Relaxed structures: NpTe

In NpTe, every Te atom was replaced by S or Se. Each began in the structure of NpTe, and the atoms and the lattice relaxed within its symmetry.

NpTe (Pm-3m), spin-polarized, relaxed in PBEsol (VASP):
{"group": "Pm-3m", "cell": {"a": 3.685}, "sites": [["Np", "1a", 0, 0, 0], ["Te", "1b", 0.5, 0.5, 0.5]]}

NpTe (Pm-3m), spin-polarized, relaxed in PBEsol+D3(BJ) (our DFT code):
{"group": "Pm-3m", "cell": {"a": 3.612}, "sites": [["Np", "1a", 0, 0, 0], ["Te", "1b", 0.5, 0.5, 0.5]]}

NpTe (Pm-3m), spin-polarized, relaxed in MS1 (VASP):
{"group": "Pm-3m", "cell": {"a": 3.702}, "sites": [["Np", "1a", 0, 0, 0], ["Te", "1b", 0.5, 0.5, 0.5]]}

NpTe (Pm-3m), spin-polarized, relaxed in r2SCAN (VASP):
{"group": "Pm-3m", "cell": {"a": 3.815}, "sites": [["Np", "1a", 0, 0, 0], ["Te", "1b", 0.5, 0.5, 0.5]]}

NpTe (Pm-3m), spin-polarized, relaxed in HSE06 (our DFT code):
{"group": "Pm-3m", "cell": {"a": 3.785}, "sites": [["Np", "1a", 0, 0, 0], ["Te", "1b", 0.5, 0.5, 0.5]]}

NpS (Pm-3m), spin-polarized, relaxed in PBEsol+D3(BJ) (our DFT code):
{"group": "Pm-3m", "cell": {"a": 3.271}, "sites": [["Np", "1a", 0, 0, 0], ["S", "1b", 0.5, 0.5, 0.5]]}

NpS (Pm-3m), spin-polarized, relaxed in r2SCAN (VASP):
{"group": "Pm-3m", "cell": {"a": 3.465}, "sites": [["Np", "1a", 0, 0, 0], ["S", "1b", 0.5, 0.5, 0.5]]}

NpS (Pm-3m), spin-polarized, relaxed in HSE06 (our DFT code):
{"group": "Pm-3m", "cell": {"a": 3.449}, "sites": [["Np", "1a", 0, 0, 0], ["S", "1b", 0.5, 0.5, 0.5]]}

NpSe (Pm-3m), spin-polarized, relaxed in PBEsol+D3(BJ) (our DFT code):
{"group": "Pm-3m", "cell": {"a": 3.408}, "sites": [["Np", "1a", 0, 0, 0], ["Se", "1b", 0.5, 0.5, 0.5]]}

NpSe (Pm-3m), spin-polarized, relaxed in MS1 (VASP):
{"group": "Pm-3m", "cell": {"a": 3.509}, "sites": [["Np", "1a", 0, 0, 0], ["Se", "1b", 0.5, 0.5, 0.5]]}

NpSe (Pm-3m), spin-polarized, relaxed in r2SCAN (VASP):
{"group": "Pm-3m", "cell": {"a": 3.599}, "sites": [["Np", "1a", 0, 0, 0], ["Se", "1b", 0.5, 0.5, 0.5]]}

NpSe (Pm-3m), spin-polarized, relaxed in HSE06 (our DFT code):
{"group": "Pm-3m", "cell": {"a": 3.576}, "sites": [["Np", "1a", 0, 0, 0], ["Se", "1b", 0.5, 0.5, 0.5]]}
